Relaxed structures: BN

Shear strain was applied to BN between [1-100] and [11-20]. The strain is the decrease of the right angle between them, in hundredths of a radian. Only the atoms relaxed in the strained cells.

BN (R3m), relaxed in rVV10 (VASP):
{"group": "R3m", "cell": {"a": 2.516, "c": 9.866}, "sites": [["B", "3a", 0, 0, 0.9994], ["N", "3a", 0, 0, 0.3325]]}

BN (R3m), +1.5% shear strain between [1-100] and [11-20], relaxed in r2SCAN+rVV10 (our DFT code) (doubtful):
2
Lattice="2.1559 -1.2339 0 -0.0188 -2.5003 0 -0.7124 1.2447 -3.253" pbc="T T T"
N 1.425 -2.488 -0.007
B 0 -0.003 -0.005

BN (R3m), +1.5% shear strain between [1-100] and [11-20], relaxed in rVV10 (VASP):
2
Lattice="2.1697 -1.2418 0 -0.0189 -2.5162 0 -0.717 1.2527 -3.2883" pbc="T T T"
N 1.434 -2.504 -0.008
B 0 -0.002 -0.004

BN (R3m), +3% shear strain between [1-100] and [11-20], relaxed in r2SCAN+rVV10 (our DFT code) (doubtful):
2
Lattice="2.1465 -1.2177 0 -0.0375 -2.5003 0 -0.703 1.2393 -3.253" pbc="T T T"
N 1.406 -2.475 -0.007
B 0 -0.005 -0.005

BN (R3m), +3% shear strain between [1-100] and [11-20], relaxed in rVV10 (VASP):
2
Lattice="2.1603 -1.2254 0 -0.0377 -2.5162 0 -0.7075 1.2473 -3.2883" pbc="T T T"
N 1.415 -2.491 -0.008
B 0 -0.004 -0.004

BN (R3m), +4.5% shear strain between [1-100] and [11-20], relaxed in r2SCAN+rVV10 (our DFT code) (doubtful):
2
Lattice="2.1372 -1.2014 0 -0.0563 -2.5003 0 -0.6937 1.2339 -3.253" pbc="T T T"
N 1.387 -2.462 -0.007
B 0.001 -0.007 -0.005

BN (R3m), +4.5% shear strain between [1-100] and [11-20], relaxed in rVV10 (VASP):
2
Lattice="2.1508 -1.2091 0 -0.0566 -2.5162 0 -0.6981 1.2418 -3.2883" pbc="T T T"
N 1.396 -2.478 -0.008
B 0.001 -0.007 -0.004
